Relaxed structures: Si7C3

One point defect at a time was put into Si7C3: C vacancy (site 2 of 2); Si vacancy (site 2 of 4); Si vacancy (site 3 of 4). The perfect cell has 50 atoms. Its lattice was held, and the atoms relaxed.

Si7C3 (I-4m2), relaxed in r2SCAN (VASP):
{"group": "I-4m2", "cell": {"a": 3.358, "c": 24.207}, "sites": [["C", "2c", 0, 0.5, 0.25], ["C", "4f", 0, 0.5, 0.6665], ["Si", "2b", 0, 0, 0.5], ["Si", "4e", 0, 0, 0.1238], ["Si", "4e", 0, 0, 0.292], ["Si", "4f", 0, 0.5, 0.0613]]}

Si7C3 (I-4m2), relaxed in PBEsol (VASP):
{"group": "I-4m2", "cell": {"a": 3.308, "c": 24.649}, "sites": [["C", "2b", 0, 0, 0.5], ["C", "4e", 0, 0, 0.0831], ["Si", "2d", 0, 0.5, 0.75], ["Si", "4e", 0, 0, 0.3117], ["Si", "4f", 0, 0.5, 0.1243], ["Si", "4f", 0, 0.5, 0.5417]]}

A neutral C vacancy (site 2 of 2) in Si7C3 (I-4m2), 50-atom cell, relaxed in r2SCAN (VASP):
49
Lattice="-6.715 3.3575 0 3.3575 6.715 0 -5.0363 -1.6788 -12.1034" pbc="T T T"
Si -10.078 3.345 -12.101
Si -6.712 3.355 -12.099
Si -3.345 3.366 -12.101
Si -5.033 6.713 -10.651
Si -5.039 -0.048 -10.611
Si -8.405 3.334 -10.627
Si -5.018 3.377 -10.627
Si -8.384 6.758 -10.611
Si -5.017 1.674 -9.155
Si -8.406 5.036 -9.155
Si -8.397 1.651 -9.101
Si -5.026 5.059 -9.101
Si -1.675 5.034 -9.003
C -6.687 1.703 -8.143
C -3.354 1.677 -8.104
C -6.736 5.008 -8.143
C -3.403 5.089 -7.988
C -6.663 8.337 -7.988
Si -3.313 0.002 -7.06
Si -6.712 3.355 -7.137
Si -3.396 3.351 -7.06
Si -6.772 6.545 -6.966
Si -3.294 6.881 -6.966
C -5.076 3.294 -6.081
C -8.347 3.417 -6.081
C -1.745 3.335 -6.044
C -1.606 6.733 -6.044
Si -5.213 4.981 -5.158
Si -4.853 8.445 -5.158
Si -1.675 5.034 -5.081
Si -5.012 1.671 -5.018
Si -1.697 1.682 -5.018
C 0.062 4.982 -4.124
C -3.413 5.086 -4.124
C -3.354 1.677 -4.028
C -6.76 5.007 -3.987
C -3.306 8.419 -3.987
Si -6.712 3.355 -2.954
Si -3.371 3.396 -3.049
Si 0.028 3.356 -3.026
Si -3.379 6.712 -3.026
Si 0.02 6.672 -3.049
Si -5.006 3.362 -1.484
Si -1.665 3.392 -1.528
Si -5.033 6.713 -1.472
Si -1.686 6.676 -1.528
Si 1.655 6.707 -1.484
Si -1.675 1.696 -0.032
Si -1.676 8.372 -0.032

A neutral C vacancy (site 2 of 2) in Si7C3 (I-4m2), 50-atom cell, relaxed in PBEsol (VASP):
49
Lattice="-6.616 3.308 0 3.308 6.616 0 -4.962 -1.654 -12.3244" pbc="T T T"
Si -9.974 3.267 -12.303
Si -6.613 3.306 -12.3
Si -3.251 3.345 -12.303
Si -4.959 6.614 -10.853
Si -5.019 -0.129 -10.78
Si -8.301 3.304 -10.806
Si -4.925 3.308 -10.806
Si -8.207 6.741 -10.78
Si -4.958 1.609 -9.274
Si -8.267 5.003 -9.274
Si -8.285 1.627 -9.218
Si -4.94 4.985 -9.218
Si -1.651 4.96 -9.034
C -6.604 1.656 -8.268
C -6.621 4.956 -8.268
C -3.305 1.652 -8.25
C -3.358 5.008 -8.103
C -6.56 8.22 -8.103
Si -6.613 3.306 -7.253
Si -3.263 0.012 -7.181
Si -3.346 3.291 -7.181
Si -6.622 6.483 -7.042
Si -3.295 6.744 -7.042
C -5.001 3.234 -6.194
C -1.721 3.292 -6.151
C -8.224 3.378 -6.194
C -1.581 6.627 -6.151
Si -5.099 4.947 -5.308
Si -4.819 8.281 -5.308
Si -1.651 4.96 -5.173
Si -4.949 1.641 -5.125
Si -1.66 1.663 -5.125
C 0.07 4.912 -4.221
C -3.371 5.008 -4.221
C -3.305 1.652 -4.113
C -6.637 4.941 -4.087
C -3.281 8.287 -4.087
Si -3.32 3.359 -3.176
Si 0.019 6.56 -3.176
Si -6.613 3.306 -3.067
Si 0.063 3.311 -3.143
Si -3.364 6.608 -3.143
Si -1.632 3.381 -1.598
Si -1.669 6.539 -1.598
Si -4.912 3.292 -1.522
Si -4.959 6.614 -1.462
Si 1.611 6.627 -1.522
Si -1.648 1.723 -0.064
Si -1.654 8.196 -0.064

A neutral Si vacancy (site 2 of 4) in Si7C3 (I-4m2), 50-atom cell, relaxed in r2SCAN (VASP):
{"group": "I-4", "cell": {"a": 7.508, "c": 24.207}, "sites": [["C", "2c", 0, 0.5, 0.25], ["C", "4f", 0, 0.5, 0.667], ["C", "8g", 0.0999, 0.1988, 0.7506], ["C", "8g", 0.1009, 0.1983, 0.3347], ["C", "8g", 0.1033, 0.2053, 0.1668], ["Si", "4e", 0, 0, 0.2074], ["Si", "4e", 0, 0, 0.379], ["Si", "4f", 0, 0.5, 0.0591], ["Si", "8g", 0.0718, 0.1423, 0.9381], ["Si", "8g", 0.0783, 0.2174, 0.559], ["Si", "8g", 0.0977, 0.6997, 0.8762], ["Si", "8g", 0.0979, 0.701, 0.2918], ["Si", "8g", 0.0991, 0.7008, 0.708], ["Si", "8g", 0.0994, 0.7006, 0.1234], ["Si", "8g", 0.148, 0.6896, 0.5003]]}

A neutral Si vacancy (site 2 of 4) in Si7C3 (I-4m2), 50-atom cell, relaxed in PBEsol (VASP):
{"group": "I-4", "cell": {"a": 7.397, "c": 24.649}, "sites": [["C", "2c", 0, 0.5, 0.25], ["C", "4f", 0, 0.5, 0.6676], ["C", "8g", 0.1003, 0.1985, 0.7507], ["C", "8g", 0.1005, 0.1979, 0.3345], ["C", "8g", 0.1033, 0.2048, 0.1664], ["Si", "4e", 0, 0, 0.2071], ["Si", "4e", 0, 0, 0.3784], ["Si", "4f", 0, 0.5, 0.0588], ["Si", "8g", 0.0707, 0.1412, 0.9386], ["Si", "8g", 0.071, 0.2218, 0.5589], ["Si", "8g", 0.0965, 0.6985, 0.8756], ["Si", "8g", 0.0979, 0.7011, 0.2918], ["Si", "8g", 0.0988, 0.7012, 0.7083], ["Si", "8g", 0.1004, 0.7006, 0.124], ["Si", "8g", 0.1557, 0.6904, 0.4989]]}

A neutral Si vacancy (site 3 of 4) in Si7C3 (I-4m2), 50-atom cell, relaxed in r2SCAN (VASP) (doubtful: the result may have an error that comes from the set-up or the analysis):
{"group": "I-4", "cell": {"a": 7.508, "c": 24.207}, "sites": [["C", "2b", 0, 0, 0.5], ["C", "4e", 0, 0, 0.083], ["C", "8g", 0.0999, 0.6988, 0.0006], ["C", "8g", 0.1009, 0.6983, 0.5847], ["C", "8g", 0.1033, 0.7052, 0.4168], ["Si", "4e", 0, 0, 0.3091], ["Si", "4f", 0, 0.5, 0.0426], ["Si", "4f", 0, 0.5, 0.629], ["Si", "8g", 0.0719, 0.6423, 0.1881], ["Si", "8g", 0.0783, 0.7175, 0.8091], ["Si", "8g", 0.0976, 0.1997, 0.1262], ["Si", "8g", 0.0979, 0.201, 0.5418], ["Si", "8g", 0.0991, 0.2008, 0.958], ["Si", "8g", 0.0994, 0.2006, 0.3734], ["Si", "8g", 0.148, 0.1897, 0.7503]]}

A neutral Si vacancy (site 3 of 4) in Si7C3 (I-4m2), 50-atom cell, relaxed in PBEsol (VASP) (doubtful: the result may have an error that comes from the set-up or the analysis):
{"group": "I-4", "cell": {"a": 7.397, "c": 24.649}, "sites": [["C", "2b", 0, 0, 0.5], ["C", "4e", 0, 0, 0.0824], ["C", "8g", 0.1003, 0.6985, 0.0007], ["C", "8g", 0.1005, 0.6979, 0.5845], ["C", "8g", 0.1033, 0.7048, 0.4164], ["Si", "4e", 0, 0, 0.3088], ["Si", "4f", 0, 0.5, 0.0429], ["Si", "4f", 0, 0.5, 0.6284], ["Si", "8g", 0.0707, 0.6412, 0.1886], ["Si", "8g", 0.071, 0.7218, 0.8089], ["Si", "8g", 0.0965, 0.1985, 0.1256], ["Si", "8g", 0.0979, 0.2011, 0.5418], ["Si", "8g", 0.0988, 0.2013, 0.9583], ["Si", "8g", 0.1004, 0.2006, 0.374], ["Si", "8g", 0.1557, 0.1904, 0.7489]]}
